Relaxed structures: GeSi3

In GeSi3, every Ge atom was replaced by C or Sn. Each began in the structure of GeSi3, and the atoms and the lattice relaxed within its symmetry.

GeSi3 (C2/m), relaxed in PBE:
{"group": "C2/m", "cell": {"a": 14.54, "b": 3.895, "c": 6.75, "beta": 117.65}, "sites": [["Ge", "4i", 0.2159, 0.5, 0.0529], ["Si", "4i", 0.0279, 0.5, 0.8606], ["Si", "4i", 0.0326, 0, 0.3665], ["Si", "4i", 0.2184, 0, 0.5483]]}

CSi3 (C2/m), unstable to distortion according to a learned potential, relaxed in PBE:
{"group": "C2/m", "cell": {"a": 13.041, "b": 3.655, "c": 5.871, "beta": 116.25}, "sites": [["C", "4i", 0.2288, 0.5, 0.0504], ["Si", "4i", 0.0245, 0, 0.3376], ["Si", "4i", 0.0641, 0.5, 0.897], ["Si", "4i", 0.221, 0, 0.583]]}

SnSi3 (C2/m), relaxed in PBE:
{"group": "C2/m", "cell": {"a": 15.232, "b": 3.97, "c": 7.085, "beta": 117.57}, "sites": [["Si", "4i", 0.0155, 0.5, 0.1828], ["Si", "4i", 0.0372, 0, 0.7008], ["Si", "4i", 0.2179, 0, 0.897], ["Sn", "4i", 0.2052, 0.5, 0.3547]]}

SnSi3 (C2/m), held on the lattice of GeSi3, relaxed in PBE:
{"group": "C2/m", "cell": {"a": 14.537, "b": 3.897, "c": 6.747, "beta": 117.65}, "sites": [["Si", "4i", 0.0084, 0.5, 0.8362], ["Si", "4i", 0.0399, 0, 0.3805], ["Si", "4i", 0.2207, 0, 0.5436], ["Sn", "4i", 0.2002, 0.5, 0.0436]]}
